Orthorhombic BaCaCd2Si2 from first principles

BaCaCd2Si2 was modelled from BaCaAu2Si2 (Pmm2; itself made from BaSi2 by substitution) by replacing Au by Cd.

PBEsol: plane-wave DFT (GPAW), gave the structure
PET-MAD-S 1.6: machine-learned potential, relaxed for itself
SCAN: meta-GGA DFT (VASP), at the PBEsol geometry
PBE: plane-wave DFT (VASP), relaxed for itself

Computing times, on virtual CPUs of a shared server
Method | k-points | One run
PBEsol (GPAW) | 10×9×6 | 2.8 min on 6 CPUs
PBE (VASP) | 10×9×6 | not given
SCAN (VASP) | 10×9×6 | not given
PET-MAD-S 1.6 | n/a | under 1 s on 1 CPU
One run is the wall time to compute the 6-atom cell from scratch, at fixed geometry with those k-points, plus any analysis of its bands, orbitals and charges, which differs between methods.

The density of states is a broadened average over interpolated bands, and can be 20% or more from the value at the Fermi level itself.

The crystal is orthorhombic (Pmm2). Its primitive cell in extended XYZ format, in Å:
6
Lattice="0 4.4574 0 0 0 4.6287 7.699 0 0" pbc="T T T"
Si 6.438 2.229 2.314
Si 2.513 0 2.314
Ca 0.048 0 0
Ba 3.83 2.229 0
Cd 5.178 0 2.314
Cd 1.241 2.229 2.314

Method | Formation energy (eV/atom) | Volume per atom (Å³) | Bulk modulus (GPa) | Density of states at E_F (states/eV per atom)
PBEsol | −0.311 | 26.47 | n/a | 0.42
PET-MAD-S 1.6 | −0.367 | 27.27 | 45 | n/a
SCAN | n/a | n/a | n/a | 0.34
PBE | −0.274 | 27.85 | n/a | 0.40

It has no band gap in PBEsol.

At 0 K, PET-MAD-S 1.6 finds no imaginary vibration in a supercell of 48 atoms.